Relaxed structures: ZrVIr

In ZrVIr, every Ir atom was replaced by Cu, Mo or W. Each began in the structure of ZrVIr, and the atoms and the lattice relaxed within its symmetry.

ZrVIr (Imma), relaxed in PBEsol:
{"group": "Imma", "cell": {"a": 4.944, "b": 5.405, "c": 7.216}, "sites": [["Ir", "4a", 0, 0, 0], ["V", "4d", 0.25, 0.25, 0.75], ["Zr", "4e", 0, 0.25, 0.3766]]}

ZrVCu (Imma), relaxed in PBEsol:
{"group": "Imma", "cell": {"a": 4.767, "b": 5.164, "c": 7.494}, "sites": [["Cu", "4a", 0, 0, 0], ["V", "4c", 0.25, 0.25, 0.25], ["Zr", "4e", 0, 0.25, 0.6189]]}

ZrVMo (Imma), relaxed in r2SCAN:
{"group": "Imma", "cell": {"a": 5.221, "b": 5.358, "c": 7.435}, "sites": [["Mo", "4d", 0.25, 0.25, 0.75], ["V", "4b", 0, 0, 0.5], ["Zr", "4e", 0, 0.25, 0.1251]]}

ZrVMo (Imma), relaxed in PBEsol:
{"group": "Imma", "cell": {"a": 5.193, "b": 5.29, "c": 7.369}, "sites": [["Mo", "4d", 0.25, 0.25, 0.75], ["V", "4b", 0, 0, 0.5], ["Zr", "4e", 0, 0.25, 0.1251]]}

ZrVCu (Imma), held on the lattice of ZrVIr, spin-polarized, relaxed in r2SCAN:
{"group": "Imma", "cell": {"a": 4.99, "b": 5.456, "c": 7.233}, "sites": [["Cu", "4a", 0, 0, 0], ["V", "4d", 0.25, 0.25, 0.75], ["Zr", "4e", 0, 0.25, 0.381]]}

ZrVCu (Imma), held on the lattice of ZrVIr, spin-polarized, relaxed in PBEsol:
{"group": "Imma", "cell": {"a": 4.944, "b": 5.405, "c": 7.216}, "sites": [["Cu", "4a", 0, 0, 0], ["V", "4d", 0.25, 0.25, 0.75], ["Zr", "4e", 0, 0.25, 0.3826]]}
